Relaxed structures: TaV

Films of TaV with (100) faces were cut to different thicknesses. Each has the bulk's composition, and bare surfaces. The in-plane lattice was held at the bulk's, and all atoms relaxed.

The (100) surface of TaV (Cmmm), 9.6 Å film, relaxed in PBE (GPAW):
12
Lattice="4.3843 0 0 0 4.5722 0 0 0 21.0373" pbc="T T F"
Ta 0 2.286 6.613
V 2.192 0 6.787
Ta 0 0 8.106
V 2.192 2.286 8.091
V 2.192 0 9.69
Ta 0 2.286 9.682
V 2.192 2.286 11.347
Ta 0 0 11.355
V 2.192 0 12.946
Ta 0 2.286 12.931
V 2.192 2.286 14.25
Ta 0 0 14.425
